Crystal record: Fe5Ni (P4/mmm)

The starting structure is a calculated one from the Alexandria database (agm003197293).

r2SCAN: meta-GGA DFT (our DFT code), gave the structure
HSE06: hybrid DFT (our DFT code), relaxed for itself
PBEsol: plane-wave DFT (our DFT code), relaxed for itself

Computing times, on virtual CPUs of a shared AMD EPYC server
Method | k-points | One run
r2SCAN (our DFT code) | 17×17×4 | 2.3 min on 1 CPU
PBEsol (our DFT code) | 17×17×4 | 75 s on 1 CPU
r2SCAN (our DFT code, second run) | 17×17×4 | 81 s on 1 CPU
SCAN+rVV10 (VASP) | 17×17×4 | not given
HSE06 (our DFT code) | 14×14×3 | 46 s on 12 CPUs
HISS (our DFT code) | 14×14×3 | 49 s on 12 CPUs
PBEsol+DMFT (w2dynamics) | 20×20×4 | not given
One run is the wall time to compute the 6-atom cell from scratch, at fixed geometry with those k-points, plus any analysis of its bands, orbitals and charges, which differs between methods. DMFT's k-points and times are for primitive cells, which can have fewer atoms, and one run covers its bands and all the iterations of its loop.

r2SCAN tends to overstate a metal's moments. HSE06 tends to make a metal's bands too wide and its moments too large, so a GGA is often nearer to measurement. The density of states is a broadened average over interpolated bands, and can be 20% or more from the value at the Fermi level itself. Bulk Fe5Ni was computed with parallel spins. At its relaxed geometry under PBEsol, the lower of two antiparallel starts ends about 15 meV per magnetic atom lower, so the moment, gap and stability given are not the ground state's. That test may not hold for r2SCAN, which finds much larger moments.

Property | Method and value
Formation energy (eV/atom) | r2SCAN gives 0.010, HSE06 gives −0.053, PBEsol gives 0.071
Spin moment per atom (μB) | r2SCAN gives 2.41, HSE06 gives 2.63, PBEsol gives 2.03
Volume per atom (Å³) | r2SCAN gives 11.74, HSE06 gives 12.36, PBEsol gives 11.00
Density of states at E_F (states/eV per atom) | r2SCAN gives 0.68, HSE06 gives 0.39, PBEsol gives 0.94

It has no band gap in r2SCAN, and the states at the Fermi level are mainly Fe d. It has none in HSE06 or HISS either. The force field EAM has no result, as it relaxes the parent to another structure. Dynamical mean-field theory (PBEsol+DMFT in w2dynamics; U = 6.6 eV and J = 0.82 eV on Fe d; U = 8.5 eV and J = 0.93 eV on Ni d) describes the paramagnet at 600 K. Such results depend on U and J. The paramagnet is a bad metal, in which d electrons of Fe scatter too strongly to form quasiparticles, so it has no mass enhancement. It has unscreened d moments of up to 1.9 μB.

At 0 K, r2SCAN finds no imaginary vibration at the zone centre, though PBEsol finds it unstable against strain.

data_Fe5Ni
_symmetry_space_group_name_H-M 'P4/mmm'
_symmetry_Int_Tables_number 123
_cell_length_a 2.473
_cell_length_b 2.473
_cell_length_c 11.522
_cell_angle_alpha 90
_cell_angle_beta 90
_cell_angle_gamma 90
loop_
_atom_site_label
_atom_site_fract_x
_atom_site_fract_y
_atom_site_fract_z
Fe1 0 0 0
Fe2 0 0 0.345
Fe3 0.5 0.5 0.1733
Ni1 0.5 0.5 0.5